Relaxed structures: PtNiSi2

The outermost plane of Pt on both faces of a (010) film of PtNiSi2 was replaced by Co, Pd or Ir. The film has 16 atoms in its cell. They relaxed, at the in-plane lattice that an earlier step gave it.

A (010) film of PtNiSi2, about 12 Å thick (on the ordered crystal's own axes), relaxed in PBEsol:
16
Lattice="5.3454 0 0 0 3.4487 0 0 0 23.7568" pbc="T T F"
Pt 2.462 0 6.755
Si 0.927 1.724 7.152
Si 4.442 0 8.027
Ni 2.752 1.724 8.711
Ni 0.054 1.724 9.292
Si 1.714 0 9.801
Si 3.651 1.724 10.785
Pt 0.035 0 11.497
Pt 2.708 0 12.26
Si 0.979 1.724 12.972
Si 4.386 0 13.956
Ni 2.727 1.724 14.465
Ni 0.079 1.724 15.046
Si 1.769 0 15.73
Si 3.599 1.724 16.605
Pt 5.135 0 17.002

A (010) film of PtNiSi2, about 12 Å thick (on the ordered crystal's own axes), with Co for the outermost Pt, relaxed in PBEsol:
16
Lattice="5.3454 0 0 0 3.4487 0 0 0 23.2465" pbc="T T F"
Co 2.389 0 6.794
Si 1.022 1.724 6.977
Si 4.388 0 7.786
Ni 2.791 1.724 8.498
Ni 0.016 1.724 9.042
Si 1.709 0 9.436
Si 3.641 1.724 10.581
Pt 0.08 0 11.189
Pt 2.752 0 12.057
Si 0.968 1.724 12.666
Si 4.381 0 13.811
Ni 2.689 1.724 14.205
Ni 0.118 1.724 14.748
Si 1.716 0 15.461
Si 3.695 1.724 16.269
Co 5.062 0 16.453

A (010) film of PtNiSi2, about 12 Å thick (on the ordered crystal's own axes), with Pd for the outermost Pt, relaxed in PBEsol:
16
Lattice="5.3454 0 0 0 3.4487 0 0 0 23.2465" pbc="T T F"
Pd 2.471 0 6.465
Si 0.912 1.724 6.952
Si 4.446 0 7.794
Ni 2.762 1.724 8.432
Ni 0.055 1.724 9.08
Si 1.714 0 9.534
Si 3.64 1.724 10.532
Pt 0.035 0 11.247
Pt 2.708 0 11.999
Si 0.967 1.724 12.714
Si 4.387 0 13.712
Ni 2.728 1.724 14.167
Ni 0.09 1.724 14.814
Si 1.774 0 15.452
Si 3.584 1.724 16.294
Pd 5.144 0 16.782

A (010) film of PtNiSi2, about 12 Å thick (on the ordered crystal's own axes), with Ir for the outermost Pt, relaxed in PBEsol:
16
Lattice="5.3454 0 0 0 3.4487 0 0 0 23.2465" pbc="T T F"
Ir 2.475 0 6.495
Si 1.009 1.724 6.919
Si 4.392 0 7.769
Ni 2.747 1.724 8.479
Ni 0.029 1.724 9.012
Si 1.709 0 9.525
Si 3.642 1.724 10.548
Pt 0.033 0 11.217
Pt 2.705 0 12.029
Si 0.969 1.724 12.698
Si 4.381 0 13.722
Ni 2.702 1.724 14.234
Ni 0.075 1.724 14.767
Si 1.72 0 15.478
Si 3.682 1.724 16.327
Ir 5.148 0 16.752
